Relaxed structures: La3Au2Ag3

One point defect at a time was put into La3Au2Ag3: Au-on-Ag antisite; O interstitial; H interstitial. The perfect cell has 24 atoms. Its lattice was held, and the atoms relaxed.

La3Au2Ag3 (started in P-62m), relaxed in PBEsol:
{"group": "P31m", "cell": {"a": 7.449, "c": 4.074}, "sites": [["Ag", "3c", 0, 0.7708, 0.4998], ["Au", "2b", "1/3", "2/3", 0.5002], ["La", "3c", 0, 0.3814, 0]]}

A neutral Au-on-Ag antisite in La3Au2Ag3 (P-62m), 24-atom cell, relaxed in r2SCAN:
24
Lattice="-7.6016 0 -4.085 3.8008 6.5831 -4.085 3.8008 -6.5831 -4.085" pbc="T T T"
Ag -0.82 -1.516 -10.242
Ag 1.723 -0.048 -10.242
Au -0.938 1.625 -10.24
La 1.485 -2.573 -8.16
La -2.813 0.052 -8.218
La 1.361 2.462 -8.218
La -2.286 3.959 -8.199
La -2.408 -4.095 -8.14
La 4.751 0.038 -8.14
Au -3.749 -2.095 -6.16
Au 3.689 2.199 -6.16
Au -0.035 -4.398 -6.11
Au 3.826 -2.169 -6.11
Ag -0.843 -1.498 -6.124
Ag 1.719 -0.019 -6.124
Ag -0.873 1.511 -6.052
Au -3.814 2.171 -6.115
Au 0.027 4.389 -6.115
La 1.479 -2.561 -4.069
La -2.921 0.007 -4.065
La 1.455 2.533 -4.065
Ag -0.884 1.53 -2.082
Ag -0.849 -1.493 -2.018
Ag 1.717 -0.012 -2.018

A neutral Au-on-Ag antisite in La3Au2Ag3 (P-62m), 24-atom cell, relaxed in PBEsol:
24
Lattice="-7.4495 0 -4.0739 3.7247 6.4514 -4.0739 3.7247 -6.4514 -4.0739" pbc="T T T"
Ag -0.821 -1.486 -10.207
Ag 1.697 -0.032 -10.207
Au -0.9 1.559 -10.207
La -2.755 0.043 -8.184
La 1.341 2.407 -8.184
La -2.262 3.918 -8.176
La -2.356 -4.027 -8.125
La 1.438 -2.49 -8.136
La 4.665 0.027 -8.125
Au -0.025 -4.309 -6.096
Au -3.685 -2.077 -6.14
Au 3.745 -2.133 -6.096
Ag -0.837 -1.477 -6.103
Ag 1.697 -0.013 -6.103
Au -3.732 2.139 -6.101
Au 3.641 2.153 -6.14
Au 0.014 4.301 -6.101
Ag -0.858 1.486 -6.044
La 1.432 -2.481 -4.061
La -2.847 0.002 -4.06
La 1.422 2.467 -4.06
Ag -0.865 1.499 -2.073
Ag -0.844 -1.472 -2.022
Ag 1.697 -0.005 -2.022

A neutral O interstitial in La3Au2Ag3 (P-62m), 24-atom cell, relaxed in r2SCAN:
25
Lattice="-7.6016 0 -4.085 3.8008 6.5831 -4.085 3.8008 -6.5831 -4.085" pbc="T T T"
Ag -0.914 -1.491 -10.06
Ag -0.914 1.478 -10.06
Ag 1.708 -0.007 -9.993
La 1.484 -2.712 -8.187
La -3.157 -0.007 -8.18
La 4.714 -0.007 -8.172
La 1.484 2.699 -8.187
La -2.456 -4.026 -8.067
La -2.456 4.012 -8.067
Ag 1.75 -0.007 -6.73
Ag -0.955 -1.478 -6.266
Ag -0.955 1.465 -6.266
Au 3.849 -2.303 -6.225
Au 3.849 2.29 -6.225
Au -0.023 -4.372 -6.089
Au -3.955 -2.202 -6.052
Au -3.955 2.188 -6.052
Au -0.023 4.358 -6.089
Ag -6.002 -0.007 -5.729
La 1.388 -2.147 -4.18
O 2.144 -0.007 -4.179
La 1.388 2.134 -4.18
La -3.046 -0.007 -4.048
Ag -0.927 -1.508 -2.034
Ag -0.927 1.494 -2.034

A neutral O interstitial in La3Au2Ag3 (P-62m), 24-atom cell, relaxed in PBEsol:
25
Lattice="-7.4495 0 -4.0739 3.7247 6.4514 -4.0739 3.7247 -6.4514 -4.0739" pbc="T T T"
Ag -0.897 -1.47 -10.043
Ag 1.673 -0.007 -9.971
Ag -0.897 1.457 -10.043
La 1.433 -2.639 -8.164
La -3.061 -0.007 -8.163
La 1.433 2.626 -8.164
La 4.64 -0.007 -8.143
La -2.416 -3.964 -8.049
La -2.416 3.95 -8.049
Ag 1.72 -0.007 -6.664
Ag -0.939 -1.464 -6.25
Ag -0.939 1.451 -6.25
Au 3.758 -2.248 -6.205
Au 3.758 2.235 -6.205
Au -0.031 -4.298 -6.074
Au -0.031 4.285 -6.074
Au -3.868 -2.152 -6.041
Au -3.868 2.139 -6.041
Ag -5.861 -0.007 -5.75
La 1.35 -2.134 -4.162
O 2.1 -0.007 -4.163
La 1.35 2.121 -4.162
La -2.943 -0.007 -4.041
Ag -0.909 -1.481 -2.02
Ag -0.909 1.468 -2.02

A neutral H interstitial in La3Au2Ag3 (P-62m), 24-atom cell, relaxed in r2SCAN:
25
Lattice="-7.6016 0 -4.085 3.8008 6.5831 -4.085 3.8008 -6.5831 -4.085" pbc="T T T"
Ag 1.68 -0.089 -10.209
Ag -0.918 1.41 -10.209
Ag -0.926 -1.604 -10.13
La -2.393 -4.145 -8.161
La 4.718 -0.146 -8.193
La 1.392 2.412 -8.167
La -2.486 4.013 -8.193
La 1.416 -2.605 -8.146
La -2.964 -0.076 -8.146
Au 3.77 2.059 -6.171
Au -0.102 4.295 -6.171
Au -0.049 -4.493 -6.119
Au -3.866 -2.289 -6.119
Au 3.737 -2.268 -6.09
Ag -0.931 -1.613 -6.118
Ag 1.678 -0.08 -6.081
Ag -0.908 1.413 -6.081
Au -3.833 2.102 -6.09
La 1.4 -2.63 -4.086
La -2.978 -0.103 -4.086
La 1.471 2.548 -4.094
H 2.704 4.684 -4.089
Ag -0.945 -1.637 -2.137
Ag 1.677 -0.071 -2.092
Ag -0.9 1.417 -2.092

A neutral H interstitial in La3Au2Ag3 (P-62m), 24-atom cell, relaxed in PBEsol:
25
Lattice="-7.4495 0 -4.0739 3.7247 6.4514 -4.0739 3.7247 -6.4514 -4.0739" pbc="T T T"
Ag 1.651 -0.089 -10.182
Ag -0.903 1.385 -10.182
Ag -0.913 -1.581 -10.15
La 4.605 -0.124 -8.165
La -2.409 3.926 -8.165
La -2.362 -4.092 -8.147
La 1.373 -2.534 -8.131
La -2.881 -0.078 -8.131
La 1.355 2.348 -8.144
Au -0.056 -4.394 -6.111
Au -3.778 -2.245 -6.111
Au 3.658 -2.226 -6.077
Ag -0.913 -1.581 -6.103
Ag 1.649 -0.08 -6.07
Ag -0.894 1.388 -6.07
Au 3.689 2.031 -6.146
Au -3.756 2.055 -6.077
Au -0.086 4.21 -6.146
La 1.359 -2.554 -4.074
La -2.892 -0.1 -4.074
La 1.424 2.466 -4.08
H 2.654 4.597 -4.072
Ag -0.92 -1.593 -2.08
Ag 1.657 -0.077 -2.079
Ag -0.895 1.396 -2.079
